Relaxed structures: Ba2Mg4GaSn3

In Ba2Mg4GaSn3, one Mg atom in 12 (site 2 of 3) was replaced by Al, Zn or Cd. All runs used one cell of 30 atoms, in which the atoms and the lattice relaxed.

Ba2Mg4GaSn3 (C222), relaxed in r2SCAN:
{"group": "C222", "cell": {"a": 6.814, "b": 6.872, "c": 12.178}, "sites": [["Ba", "4k", 0.25, 0.25, 0.2541], ["Ga", "2c", 0, 0.5, 0.5], ["Mg", "2a", 0, 0, 0], ["Mg", "2b", 0, 0.5, 0], ["Mg", "4k", 0.25, 0.25, 0.6282], ["Sn", "2d", 0, 0, 0.5], ["Sn", "4k", 0.25, 0.25, 0.8624]]}

Ba2Mg4GaSn3 (C222), relaxed in PBEsol:
{"group": "C222", "cell": {"a": 6.733, "b": 6.786, "c": 12.109}, "sites": [["Ba", "4k", 0.25, 0.25, 0.2544], ["Ga", "2c", 0, 0.5, 0.5], ["Mg", "2a", 0, 0, 0], ["Mg", "2b", 0, 0.5, 0], ["Mg", "4k", 0.25, 0.25, 0.629], ["Sn", "2d", 0, 0, 0.5], ["Sn", "4k", 0.25, 0.25, 0.8613]]}

Al substituting for Mg (site 2 of 3) in Ba2Mg4GaSn3 (C222), 1 in 12, relaxed in r2SCAN:
{"group": "C222", "cell": {"a": 6.805, "b": 20.603, "c": 12.081}, "sites": [["Al", "2b", 0, 0.5, 0], ["Ba", "4k", 0.25, 0.25, 0.7422], ["Ba", "8l", 0.2486, 0.0835, 0.2536], ["Ga", "2c", 0, 0.5, 0.5], ["Ga", "4h", 0, 0.1629, 0.5], ["Mg", "2a", 0, 0, 0], ["Mg", "4g", 0, 0.1669, 0], ["Mg", "4g", 0, 0.3314, 0], ["Mg", "4k", 0.25, 0.25, 0.3764], ["Mg", "8l", 0.2469, 0.4183, 0.6294], ["Sn", "2d", 0, 0, 0.5], ["Sn", "4h", 0, 0.3355, 0.5], ["Sn", "4k", 0.25, 0.25, 0.14], ["Sn", "8l", 0.2419, 0.4188, 0.8662]]}

Al substituting for Mg (site 2 of 3) in Ba2Mg4GaSn3 (C222), 1 in 12, relaxed in PBEsol:
{"group": "C222", "cell": {"a": 6.725, "b": 20.354, "c": 12.008}, "sites": [["Al", "2b", 0, 0.5, 0], ["Ba", "4k", 0.25, 0.25, 0.7423], ["Ba", "8l", 0.2484, 0.0835, 0.2533], ["Ga", "2c", 0, 0.5, 0.5], ["Ga", "4h", 0, 0.1629, 0.5], ["Mg", "2a", 0, 0, 0], ["Mg", "4g", 0, 0.1669, 0], ["Mg", "4g", 0, 0.3312, 0], ["Mg", "4k", 0.25, 0.25, 0.3761], ["Mg", "8l", 0.2473, 0.4183, 0.6305], ["Sn", "2d", 0, 0, 0.5], ["Sn", "4h", 0, 0.3358, 0.5], ["Sn", "4k", 0.25, 0.25, 0.1414], ["Sn", "8l", 0.2419, 0.4187, 0.8654]]}

Zn substituting for Mg (site 2 of 3) in Ba2Mg4GaSn3 (C222), 1 in 12, relaxed in r2SCAN:
{"group": "C222", "cell": {"a": 6.789, "b": 20.573, "c": 12.106}, "sites": [["Ba", "4k", 0.25, 0.25, 0.7444], ["Ba", "8l", 0.2494, 0.4172, 0.2503], ["Ga", "2c", 0, 0.5, 0.5], ["Ga", "4h", 0, 0.1637, 0.5], ["Mg", "2a", 0, 0, 0], ["Mg", "4g", 0, 0.1665, 0], ["Mg", "4g", 0, 0.3325, 0], ["Mg", "4k", 0.25, 0.25, 0.3748], ["Mg", "8l", 0.2488, 0.4177, 0.6307], ["Sn", "2d", 0, 0, 0.5], ["Sn", "4h", 0, 0.3354, 0.5], ["Sn", "4k", 0.25, 0.25, 0.1389], ["Sn", "8l", 0.2429, 0.4188, 0.8663], ["Zn", "2b", 0, 0.5, 0]]}

Zn substituting for Mg (site 2 of 3) in Ba2Mg4GaSn3 (C222), 1 in 12, relaxed in PBEsol:
{"group": "C222", "cell": {"a": 6.709, "b": 20.317, "c": 12.027}, "sites": [["Ba", "4k", 0.25, 0.25, 0.7443], ["Ba", "8l", 0.2499, 0.0829, 0.2504], ["Ga", "2c", 0, 0.5, 0.5], ["Ga", "4h", 0, 0.1636, 0.5], ["Mg", "2a", 0, 0, 0], ["Mg", "4g", 0, 0.1664, 0], ["Mg", "4g", 0, 0.3322, 0], ["Mg", "4k", 0.25, 0.25, 0.3745], ["Mg", "8l", 0.2488, 0.4179, 0.632], ["Sn", "2d", 0, 0, 0.5], ["Sn", "4h", 0, 0.3357, 0.5], ["Sn", "4k", 0.25, 0.25, 0.1403], ["Sn", "8l", 0.2416, 0.4191, 0.866], ["Zn", "2b", 0, 0.5, 0]]}

Cd substituting for Mg (site 2 of 3) in Ba2Mg4GaSn3 (C222), 1 in 12, relaxed in r2SCAN:
{"group": "C222", "cell": {"a": 6.809, "b": 20.606, "c": 12.177}, "sites": [["Ba", "4k", 0.25, 0.25, 0.7451], ["Ba", "8l", 0.248, 0.4174, 0.2532], ["Cd", "2b", 0, 0.5, 0], ["Ga", "2c", 0, 0.5, 0.5], ["Ga", "4h", 0, 0.1666, 0.5], ["Mg", "2a", 0, 0, 0], ["Mg", "4g", 0, 0.1671, 0], ["Mg", "4g", 0, 0.3332, 0], ["Mg", "4k", 0.25, 0.25, 0.3719], ["Mg", "8l", 0.2499, 0.4169, 0.6276], ["Sn", "2d", 0, 0, 0.5], ["Sn", "4h", 0, 0.3333, 0.5], ["Sn", "4k", 0.25, 0.25, 0.138], ["Sn", "8l", 0.2483, 0.0838, 0.8618]]}

Cd substituting for Mg (site 2 of 3) in Ba2Mg4GaSn3 (C222), 1 in 12, relaxed in PBEsol:
{"group": "C222", "cell": {"a": 6.725, "b": 20.336, "c": 12.103}, "sites": [["Ba", "4k", 0.25, 0.25, 0.7452], ["Ba", "8l", 0.2484, 0.4173, 0.2533], ["Cd", "2b", 0, 0.5, 0], ["Ga", "2c", 0, 0.5, 0.5], ["Ga", "4h", 0, 0.1665, 0.5], ["Mg", "2a", 0, 0, 0], ["Mg", "4g", 0, 0.167, 0], ["Mg", "4g", 0, 0.3333, 0], ["Mg", "4k", 0.25, 0.25, 0.3712], ["Mg", "8l", 0.2497, 0.4169, 0.6286], ["Sn", "2d", 0, 0, 0.5], ["Sn", "4h", 0, 0.3334, 0.5], ["Sn", "4k", 0.25, 0.25, 0.139], ["Sn", "8l", 0.2492, 0.0835, 0.8612]]}
